Ta8Pb (I4/mmm)

Ta8Pb was built from Ta8Sn (I4/mmm) by replacing Sn by Pb.

Our DFT code relaxed the cell in r2SCAN, with our DFT code's soft PAW datasets, plane waves to 500 eV, Gaussian smearing of 0.1 eV. A copy was also relaxed with the hybrid HSE06 (our DFT code), PBEsol (our DFT code) and the machine-learned potential PET-OMat-S.

Computing times, on virtual CPUs of a shared AMD EPYC server
Method | k-points | One run
r2SCAN (our DFT code) | 9×9×9 | 95 s on 1 CPU
r2SCAN (VASP) | 9×9×9 | not given
PBEsol (our DFT code) | 9×9×9 | 60 s on 1 CPU
OFR2 (VASP) | 9×9×9 | not given
r2SCAN+rVV10 (our DFT code) | 9×9×9 | 71 s on 1 CPU
HSE06 (our DFT code) | 9×9×9 | 60 s on 16 CPUs
HISS (our DFT code) | 9×9×9 | 88 s on 16 CPUs
PET-OMat-S | n/a | under 1 s on 1 CPU
One run is the wall time to compute the 9-atom cell from scratch, at fixed geometry with those k-points, plus any analysis of its bands, orbitals and charges, which differs between methods.

HSE06 tends to make a metal's bands too wide and its moments too large, so a GGA is often nearer to measurement. The density of states is a broadened average over interpolated bands, and can be 20% or more from the value at the Fermi level itself.

Formation energy (eV/atom): r2SCAN gives 0.094, HSE06 gives 0.051, PBEsol gives 0.108, PET-OMat-S gives 0.118
Volume per atom (Å³): r2SCAN gives 18.69, HSE06 gives 18.73, PBEsol gives 18.32, PET-OMat-S gives 19.01
Bulk modulus (GPa): PET-OMat-S gives 162
Density of states at E_F (states/eV per atom): r2SCAN gives 0.95, HSE06 gives 0.78, PBEsol gives 1.00
Highest phonon at Γ (cm⁻¹): PBEsol gives 181, PET-OMat-S gives 166

It has no band gap in r2SCAN, and the states at the Fermi level are mainly Ta d. It has none in HSE06 or HISS either.

At 0 K, PBEsol finds no imaginary vibration at the zone centre. In r2SCAN it is unstable against its elements.

The crystal is tetragonal (I4/mmm). Its primitive cell in POSCAR format:
Ta8Pb
1.0
0 0 -3.4253
4.9552 -4.9552 -1.7126
-4.9552 -4.9552 1.7126
Pb Ta
1 8
Direct
0 0 0
0.6727 0 0.3453
0.3273 0 0.6547
0.3273 0.3453 0
0.6727 0.6547 0
0.664 0.336 0.664
0.336 0.664 0.336
0 0.664 0.664
0 0.336 0.336